Crystal record: Rh6SnPb (C2/m)

This crystal was built from Rh3Sn (I4/mmm) by replacing 50% of the Sn by Pb in an ordered pattern, then rearranging the Pb and Sn atoms into a pattern of space group C2/m.

Our DFT code relaxed the cell in r2SCAN, with our DFT code's soft PAW datasets, plane waves to 500 eV, Gaussian smearing of 0.1 eV. That geometry also served for the hybrid HSE06 (our DFT code). A copy was also relaxed with the machine-learned potential PET-OMAD-S.

Computing times, on virtual CPUs of a shared AMD EPYC server
Method | k-points | One run
r2SCAN (our DFT code) | 5×5×4 | 2.8 min on 2 CPUs
r2SCAN (VASP) | 5×5×4 | not given
r2SCAN (our DFT code, second run) | 5×5×4 | 93 s on 2 CPUs
HSE06 (our DFT code) | 5×5×4 | 2.5 min on 16 CPUs
PET-OMAD-S | n/a | under 1 s on 1 CPU
One run is the wall time to compute the 24-atom cell from scratch, at fixed geometry with those k-points, plus any analysis of its bands, orbitals and charges, which differs between methods.

HSE06 tends to make a metal's bands too wide and its moments too large, so a GGA is often nearer to measurement. The density of states is a broadened average over interpolated bands, and can be 20% or more from the value at the Fermi level itself. The k-mesh alone can make changes of about 3% in the density of states, so its trend here is hardly resolved.

The crystal is monoclinic, C2/m (No. 12), with a = 12.717 Å, b = 7.626 Å, c = 8.057 Å, β = 108.4°. Its sites are Rh 4i (0.1659, 0, 0.325), 2b (0, 1/2, 0), 4i (0.8329, 0, 0.159), 2d (0, 1/2, 1/2), 8j (0.3330, 0.249, 0.412), 8j (0.4975, 0.250, 0.245), 8j (0.1664, 0.250, 0.080); Pb 4i (0.3326, 0, 0.665), 2c (0, 0, 1/2); Sn 2a (0, 0, 0), 4i (0.3339, 0, 0.168).

Method | Formation energy (eV/atom) | Volume per atom (Å³) | Bulk modulus (GPa) | Density of states within 0.4 eV of E_F (states/eV per atom)
r2SCAN | −0.116 | 15.45 | n/a | 1.06
HSE06 | n/a | n/a | n/a | 0.75
PET-OMAD-S | −0.119 | 15.15 | 228 | n/a

It has no band gap in r2SCAN, and the states at the Fermi level are mainly Rh d. It has none in HSE06 either.

At 0 K, PET-OMAD-S finds no imaginary vibration at the zone centre.